Relaxed structures: Y2ScAlN4

In Y2ScAlN4, one N atom in 16 (next to 3 Al and 3 Y) was replaced by C or O. All runs used one cell of 32 atoms, in which the atoms and the lattice relaxed.

C substituting for N (next to 3 Al and 3 Y) in Y2ScAlN4 (R-3m), 1 in 16, spin-polarized, relaxed in LDA:
{"group": "R3m", "cell": {"a": 6.485, "c": 31.135}, "sites": [["Al", "3a", 0, 0, 0.4987], ["Al", "9b", 0.1744, 0.3488, 0.8348], ["C", "3a", 0, 0, 0.8649], ["N", "3a", 0, 0, 0.1319], ["N", "3a", 0, 0, 0.3734], ["N", "3a", 0, 0, 0.626], ["N", "9b", 0.0014, 0.5007, 0.6263], ["N", "9b", 0.0015, 0.5008, 0.3738], ["N", "9b", 0.0038, 0.5019, 0.8686], ["N", "9b", 0.0076, 0.5038, 0.1308], ["Sc", "3a", 0, 0, 0.9995], ["Sc", "9b", 0.1674, 0.3348, 0.3338], ["Y", "3a", 0, 0, 0.2487], ["Y", "3a", 0, 0, 0.7554], ["Y", "9b", 0.0005, 0.5003, 0.7526], ["Y", "9b", 0.0022, 0.5011, 0.2466]]}

O substituting for N (next to 3 Al and 3 Y) in Y2ScAlN4 (R-3m), 1 in 16, relaxed in LDA:
{"group": "R3m", "cell": {"a": 6.431, "c": 31.318}, "sites": [["Al", "3a", 0, 0, 0.5001], ["Al", "9b", 0.0165, 0.5082, 0.5015], ["N", "3a", 0, 0, 0.3746], ["N", "3a", 0, 0, 0.6264], ["N", "3a", 0, 0, 0.8686], ["N", "9b", 0.0025, 0.5013, 0.867], ["N", "9b", 0.1669, 0.3338, 0.9594], ["N", "9b", 0.1675, 0.335, 0.7073], ["N", "9b", 0.1683, 0.3366, 0.4652], ["O", "3a", 0, 0, 0.1295], ["Sc", "3a", 0, 0, 0.0001], ["Sc", "9b", 0.0006, 0.5003, 0.9999], ["Y", "3a", 0, 0, 0.2468], ["Y", "3a", 0, 0, 0.7518], ["Y", "9b", 0.0014, 0.5007, 0.2482], ["Y", "9b", 0.1675, 0.3351, 0.0855]]}
